Relaxed structures: Bi3SbS6

Films of Bi3SbS6 were cut with (100) or (110) faces. Each has the bulk's composition, and bare surfaces. Indices refer to the conventional cell of the ordered crystal (Cmc21). The in-plane lattice was held at the bulk's, and all atoms relaxed.

Bi3SbS6 (Cmc21), relaxed in PBEsol (VASP):
{"group": "Cmc2_1", "cell": {"a": 10.85, "b": 13.613, "c": 6.892}, "sites": [["Bi", "4a", 0, 0.1023, 0.0228], ["Bi", "8b", 0.1892, 0.3917, 0.9701], ["S", "4a", 0, 0.2665, 0.8003], ["S", "4a", 0, 0.4826, 0.1753], ["S", "8b", 0.1628, 0.2372, 0.2466], ["S", "8b", 0.1682, 0.0282, 0.7618], ["Sb", "4a", 0, 0.3311, 0.4267]]}

Bi3SbS6 (Cmc21), relaxed in r2SCAN (VASP):
{"group": "Cmc2_1", "cell": {"a": 10.996, "b": 14.061, "c": 6.998}, "sites": [["Bi", "4a", 0, 0.1094, 0.9928], ["Bi", "8b", 0.1949, 0.3879, 0.9886], ["S", "4a", 0, 0.2657, 0.7918], ["S", "4a", 0, 0.4718, 0.1591], ["S", "8b", 0.1597, 0.2384, 0.25], ["S", "8b", 0.1742, 0.0294, 0.771], ["Sb", "4a", 0, 0.3299, 0.4191]]}

The (100) surface of Bi3SbS6 (Cmc21), 10.9 Å film, relaxed in HSE06 (VASP):
40
Lattice="6.9752 0 0 0 14.2803 0 0 0 22.5322" pbc="T T F"
S 0.933 4.262 6.304
S 4.421 10.018 6.304
Bi 6.535 2.206 6.974
Bi 3.047 12.074 6.974
S 4.117 6.047 7.533
S 0.629 8.234 7.533
Sb 3.074 3.802 7.671
Sb 6.562 10.478 7.671
S 1.355 0.907 8.166
S 4.842 13.373 8.166
Bi 6.645 5.656 8.641
Bi 3.157 8.624 8.641
S 5.561 3.187 9.119
S 2.073 11.093 9.119
S 2.011 4.215 9.803
S 5.499 10.066 9.803
Bi 0.812 1.784 10.551
Bi 4.299 12.497 10.551
S 6.5 6.412 11.162
S 3.013 7.868 11.162
S 3.013 0.728 11.37
S 6.5 13.552 11.37
Bi 4.299 5.357 11.981
Bi 0.812 8.924 11.981
S 5.499 2.925 12.73
S 2.011 11.355 12.73
S 2.073 3.953 13.413
S 5.561 10.328 13.413
Bi 3.157 1.484 13.891
Bi 6.645 12.796 13.891
S 4.842 6.233 14.366
S 1.355 8.047 14.366
Sb 6.562 3.338 14.861
Sb 3.074 10.942 14.861
S 0.629 1.094 14.999
S 4.117 13.187 14.999
Bi 3.047 4.934 15.558
Bi 6.535 9.346 15.558
S 4.421 2.878 16.228
S 0.933 11.402 16.228

The (100) surface of Bi3SbS6 (Cmc21), 10.9 Å film, relaxed in PBEsol (VASP):
40
Lattice="6.8918 0 0 0 13.6112 0 0 0 22.5322" pbc="T T F"
S 0.839 4.029 6.344
S 4.285 9.582 6.344
Bi 6.376 1.915 7.073
Bi 2.93 11.696 7.073
S 4.127 5.792 7.336
S 0.681 7.819 7.336
Sb 3.036 3.535 7.688
Sb 6.482 10.077 7.688
S 1.427 0.814 8.257
S 4.873 12.797 8.257
Bi 6.633 5.448 8.549
Bi 3.187 8.163 8.549
S 5.423 2.94 9.21
S 1.978 10.671 9.21
S 1.998 4.164 9.786
S 5.444 9.447 9.786
Bi 0.674 1.633 10.698
Bi 4.12 11.978 10.698
S 6.559 6.003 11.236
S 3.113 7.608 11.236
S 3.113 0.802 11.297
S 6.559 12.809 11.297
Bi 4.12 5.173 11.834
Bi 0.674 8.438 11.834
S 5.444 2.642 12.746
S 1.998 10.969 12.746
S 1.978 3.866 13.322
S 5.423 9.746 13.322
Bi 3.187 1.358 13.983
Bi 6.633 12.253 13.983
S 4.873 5.991 14.275
S 1.427 7.62 14.275
Sb 6.482 3.271 14.845
Sb 3.036 10.34 14.845
S 0.681 1.013 15.196
S 4.127 12.598 15.196
Bi 2.93 4.891 15.459
Bi 6.376 8.721 15.459
S 4.285 2.777 16.189
S 0.839 10.834 16.189

The (100) surface of Bi3SbS6 (Cmc21), 10.9 Å film, relaxed in r2SCAN (VASP):
40
Lattice="7.0004 0 0 0 14.0497 0 0 0 22.5322" pbc="T T F"
S 0.873 4.266 6.326
S 4.374 9.783 6.326
Bi 6.505 2.144 6.966
Bi 3.005 11.906 6.966
S 4.199 6.021 7.399
S 0.699 8.028 7.399
Sb 3.097 3.799 7.649
Sb 6.597 10.25 7.649
S 1.338 0.86 8.132
S 4.839 13.19 8.132
Bi 6.748 5.602 8.626
Bi 3.248 8.447 8.626
S 5.54 3.087 9.134
S 2.039 10.963 9.134
S 2.031 4.262 9.769
S 5.531 9.787 9.769
Bi 0.733 1.651 10.563
Bi 4.234 12.399 10.563
S 3.112 0.765 11.248
S 6.612 13.284 11.248
S 6.612 6.259 11.284
S 3.112 7.79 11.284
Bi 4.234 5.374 11.969
Bi 0.733 8.676 11.969
S 5.531 2.763 12.763
S 2.031 11.287 12.763
S 2.039 3.938 13.398
S 5.54 10.112 13.398
Bi 3.248 1.423 13.906
Bi 6.748 12.627 13.906
S 4.839 6.165 14.401
S 1.338 7.885 14.401
Sb 6.597 3.226 14.883
Sb 3.097 10.824 14.883
S 0.699 1.003 15.134
S 4.199 13.046 15.134
Bi 3.005 4.881 15.566
Bi 6.505 9.169 15.566
S 4.374 2.759 16.207
S 0.873 11.291 16.207

The (110) surface of Bi3SbS6 (Cmc21), 8.5 Å film, relaxed in HSE06 (VASP):
20
Lattice="8.9986 0 0 0 6.9752 0 0 0 20.2221" pbc="T T F"
S 7.72 1.78 6.685
S 4.413 2.608 6.856
Bi 0.554 6.913 7.067
Bi 5.714 0.25 7.291
S 7.779 5.319 7.736
S 3.068 5.527 8.197
Sb 3.501 3.208 8.961
S 0.978 1.113 9.301
Bi 7.966 2.797 9.381
S 5.771 1.052 9.748
S 5.235 4.54 10.474
Bi 3.04 6.284 10.841
S 1.03 4.6 10.921
Sb 7.506 6.696 11.261
S 7.939 2.04 12.025
S 3.228 1.831 12.486
Bi 5.292 3.737 12.931
Bi 1.454 3.425 13.155
S 6.593 6.095 13.366
S 3.286 5.268 13.537

The (110) surface of Bi3SbS6 (Cmc21), 8.5 Å film, relaxed in PBEsol (VASP):
20
Lattice="8.7032 0 0 0 6.8918 0 0 0 20.2221" pbc="T T F"
S 7.38 1.885 6.849
S 3.509 2.095 6.758
Bi 0.766 0.079 7.195
Bi 5.369 0.195 7.313
S 7.619 5.396 8.015
S 2.968 5.414 8.108
Sb 3.237 2.954 9.022
Bi 7.557 2.917 9.394
S 1.101 1.263 9.453
S 5.287 1.112 9.73
S 5.358 4.558 10.492
S 0.841 4.709 10.769
Bi 3.088 6.363 10.829
Sb 7.408 6.4 11.2
S 7.677 1.968 12.114
S 3.026 1.95 12.207
Bi 5.276 3.641 12.909
Bi 1.176 3.524 13.028
S 3.265 5.331 13.373
S 7.136 5.54 13.464

The (110) surface of Bi3SbS6 (Cmc21), 8.5 Å film, relaxed in r2SCAN (VASP):
20
Lattice="8.9195 0 0 0 7.0004 0 0 0 20.2221" pbc="T T F"
S 7.618 1.814 6.722
S 4.166 2.488 6.807
Bi 0.602 6.977 7.085
Bi 5.6 0.224 7.306
S 7.756 5.341 7.756
S 3.04 5.539 8.159
Sb 3.43 3.198 8.967
S 1.009 1.178 9.324
Bi 7.853 2.861 9.354
S 5.632 1.057 9.762
S 5.278 4.558 10.46
S 0.981 4.678 10.898
Bi 3.057 6.361 10.868
Sb 7.48 6.699 11.255
S 7.869 2.039 12.063
S 3.154 1.84 12.466
Bi 5.31 3.724 12.916
Bi 1.388 3.477 13.137
S 6.743 5.988 13.416
S 3.292 5.314 13.5
